Relaxed structures: K2In2IBr5

In K2In2IBr5, every In atom was replaced by Al or Ga. Each began in the structure of K2In2IBr5, and the atoms and the lattice relaxed within its symmetry.

K2In2IBr5 (P1), relaxed in PBEsol (our DFT code):
10
Lattice="3.8944 2.2462 6.6022 -4.0913 2.2135 6.7294 -0.1269 -4.5921 6.711" pbc="T T T"
In -0.074 -0.013 5.925
K -3.996 2.049 6.728
I -1.67 -1.812 7.577
Br -0.871 2.013 7.587
Br 2.013 -0.333 7.651
K -0.136 -0.01 10.3
Br 1.664 2.69 10.969
Br 1.293 -2.924 11.171
Br -3.351 0.07 11.219
In -0.392 -0.1 15.943

K2In2IBr5 (P1), relaxed in LDA (CP2K):
10
Lattice="3.8183 2.207 6.3657 -4.0941 2.2095 6.5253 -0.1365 -4.5303 6.484" pbc="T T T"
In -0.109 -0.016 5.724
K -3.986 2.048 6.497
I -1.656 -1.846 7.344
Br -0.95 1.985 7.37
Br 1.967 -0.236 7.459
K -0.181 -0.018 10.004
Br 1.567 2.634 10.536
Br 1.23 -2.858 10.748
Br -3.311 0.082 10.846
In -0.482 -0.068 15.395

K2Ga2IBr5 (P1), relaxed in r2SCAN (our DFT code):
10
Lattice="3.8106 2.2255 5.888 -4.0338 1.6705 6.1893 -0.5732 -5.2974 6.4971" pbc="T T T"
K -0.075 -0.59 0.827
Ga 0.001 -0.014 5.194
Br 1.582 -0.939 6.878
Br -0.822 1.573 6.999
I -2.158 -2.716 7.084
K -0.252 -0.581 9.724
Br -3.589 -0.389 9.98
Br 1.543 2.353 10.057
Br 0.79 -3.801 10.433
Ga -0.53 -1.073 14.695

K2Ga2IBr5 (P1), relaxed in LDA (CP2K):
10
Lattice="3.8321 2.0768 5.9166 -3.7645 1.9123 5.8944 -0.091 -4.6882 6.1141" pbc="T T T"
K -0.021 -0.346 0.722
Br -2.002 0.535 3.781
Ga 0.029 -0.132 5.182
I -1.629 -1.981 6.519
Br 1.95 -0.894 6.694
Br -0.58 1.652 6.885
Br -3.133 -0.012 9.421
K 0.094 -0.241 9.532
Br 1.456 -3.181 10.107
Ga -0.099 -0.557 14.248

K2Al2IBr5 (P1), held on the lattice of K2In2IBr5, relaxed in PBEsol (our DFT code):
10
Lattice="3.8944 2.246 6.6021 -4.0915 2.2133 6.7293 -0.1269 -4.5923 6.7111" pbc="T T T"
Br -2.062 0.536 4.547
Br 0.521 -1.999 4.575
Al 0.01 0.034 5.846
K -4.011 2.104 6.782
Br 1.828 -0.515 7.547
Br -0.693 1.974 7.544
I -1.806 -1.668 7.606
K -0.095 -0.011 10.37
Br 1.298 -3.045 11.277
Al -0.311 -0.242 15.644

K2Al2IBr5 (P1), held on the lattice of K2In2IBr5, relaxed in LDA (CP2K):
10
Lattice="3.8197 2.2076 6.3697 -4.093 2.207 6.5289 -0.1379 -4.527 6.4874" pbc="T T T"
Br -2.107 0.491 4.335
Al -0.04 0.029 5.661
K -4.004 2.073 6.582
I -1.737 -1.701 7.35
Br 1.819 -0.424 7.339
Br -0.792 1.944 7.32
K -0.162 -0.006 10.062
Br 1.206 -2.952 10.863
Br -3.522 0.233 10.901
Al -0.386 -0.184 15.196
